Relaxed structures: GaAlAsSb

In GaAlAsSb, every As atom was replaced by N or P. Each began in the structure of GaAlAsSb, and the atoms and the lattice relaxed within its symmetry.

GaAlAsSb (Pmm2), relaxed in PBE (VASP):
{"group": "Pmm2", "cell": {"a": 4.229, "b": 4.237, "c": 5.987}, "sites": [["Al", "1d", 0.5, 0.5, 0.4813], ["As", "1b", 0, 0.5, 0.2518], ["Ga", "1a", 0, 0, 0.0171], ["Sb", "1c", 0.5, 0, 0.7499]]}

GaAlAsSb (Pmm2), relaxed in optB88-vdW (CP2K):
{"group": "Pmm2", "cell": {"a": 4.239, "b": 4.252, "c": 5.991}, "sites": [["Al", "1d", 0.5, 0.5, 0.4823], ["As", "1b", 0, 0.5, 0.2531], ["Ga", "1a", 0, 0, 0.0164], ["Sb", "1c", 0.5, 0, 0.7482]]}

GaAlNSb (Pmm2), unstable to distortion according to a learned potential, relaxed in PBE (VASP):
{"group": "Pmm2", "cell": {"a": 3.259, "b": 4.049, "c": 5.753}, "sites": [["Al", "1d", 0.5, 0.5, 0.4142], ["Ga", "1a", 0, 0, 0.116], ["N", "1b", 0, 0.5, 0.2475], ["Sb", "1c", 0.5, 0, 0.7223]]}

GaAlPSb (Pmm2), relaxed in PBE (VASP):
{"group": "Pmm2", "cell": {"a": 4.137, "b": 4.143, "c": 5.879}, "sites": [["Al", "1d", 0.5, 0.5, 0.4714], ["Ga", "1a", 0, 0, 0.0264], ["P", "1b", 0, 0.5, 0.2522], ["Sb", "1c", 0.5, 0, 0.7501]]}

GaAlPSb (Pmm2), relaxed in optB88-vdW (CP2K):
{"group": "Pmm2", "cell": {"a": 4.142, "b": 4.159, "c": 5.875}, "sites": [["Al", "1d", 0.5, 0.5, 0.4724], ["Ga", "1a", 0, 0, 0.0259], ["P", "1b", 0, 0.5, 0.2535], ["Sb", "1c", 0.5, 0, 0.7481]]}

GaAlPSb (Pmm2), held on the lattice of GaAlAsSb, relaxed in PBE (VASP):
{"group": "Pmm2", "cell": {"a": 4.231, "b": 4.238, "c": 5.982}, "sites": [["Al", "1d", 0.5, 0.5, 0.4724], ["Ga", "1a", 0, 0, 0.0252], ["P", "1b", 0, 0.5, 0.2527], ["Sb", "1c", 0.5, 0, 0.7497]]}

GaAlPSb (Pmm2), held on the lattice of GaAlAsSb, relaxed in optB88-vdW (CP2K):
{"group": "Pmm2", "cell": {"a": 4.242, "b": 4.255, "c": 5.985}, "sites": [["Al", "1d", 0.5, 0.5, 0.4733], ["Ga", "1a", 0, 0, 0.0247], ["P", "1b", 0, 0.5, 0.2541], ["Sb", "1c", 0.5, 0, 0.7479]]}
